Trigonal Y2Pt3PdAl2 from first principles

Y2Pt3PdAl2 was built from Y2Pt3PdGa2 (P3m1) by replacing Ga by Al.

Method
Our DFT code relaxed the cell in r2SCAN, with our DFT code's soft PAW datasets, plane waves to 500 eV, Gaussian smearing of 0.1 eV. A copy was also relaxed with PBEsol (our DFT code).

Computing times, on virtual CPUs of a shared AMD EPYC server
Method | k-points | One run
r2SCAN (our DFT code) | 10×10×4 | 79 s on 1 CPU
PBEsol (our DFT code) | 10×10×4 | 58 s on 1 CPU
TM (VASP) | 10×10×4 | not given
TPSS (VASP) | 10×10×4 | not given
HSE06 (our DFT code) | 8×8×3 | 79 s on 4 CPUs
One run is the wall time to compute the 8-atom cell from scratch, at fixed geometry with those k-points, plus any analysis of its bands, orbitals and charges, which differs between methods.

The resistivity is only the part that phonons cause in a perfect, ordered crystal, by the Boltzmann equation with harmonic phonons and no thermal expansion. In tests, half of 74 compounds measured 1.1 to 2 times r2SCAN's value, or 1.2 to 2.1 times PBEsol's, in part from their defects. A quarter measured more, carbides often several times as much, and a few about a third less than was computed. Spin-orbit coupling is left out, and can matter with Pt: in tests with Ta, W, Re, Ir and Pt, leaving it out put the resistivity 4 to 36% low. The mean over directions is the inverse of the mean conductivity, and is near a polycrystal's value.

Structure
The crystal is trigonal (P3m1). Its primitive cell in JSON:
{"lattice_angstrom": [[4.3181, 0.0, 0.0], [-2.1591, 3.7396, 0.0], [0.0, 0.0, 9.2421]], "species": ["Al", "Al", "Y", "Y", "Pd", "Pt", "Pt", "Pt"], "fractional": [[0.6667, 0.3333, 0.2501], [0.6667, 0.3333, 0.7566], [0.0, 0.0, 0.0], [0.3333, 0.6667, 0.4969], [0.0, 0.0, 0.6669], [0.0, 0.0, 0.3328], [0.3333, 0.6667, 0.1684], [0.3333, 0.6667, 0.8257]]}

Stability
At 0 K, r2SCAN finds no imaginary vibration in a supercell of 256 atoms.

Properties
Property | Method and value
Formation energy (eV/atom) | r2SCAN gives −1.211, PBEsol gives −1.120
Volume per atom (Å³) | r2SCAN gives 18.66, PBEsol gives 18.25
Resistivity from phonons at 300 K (mean over directions), in μΩ cm | r2SCAN gives 19.1, PBEsol gives 18.4
Bulk modulus (GPa) | PBEsol gives 135

It has no band gap in r2SCAN. It has none in HSE06 either.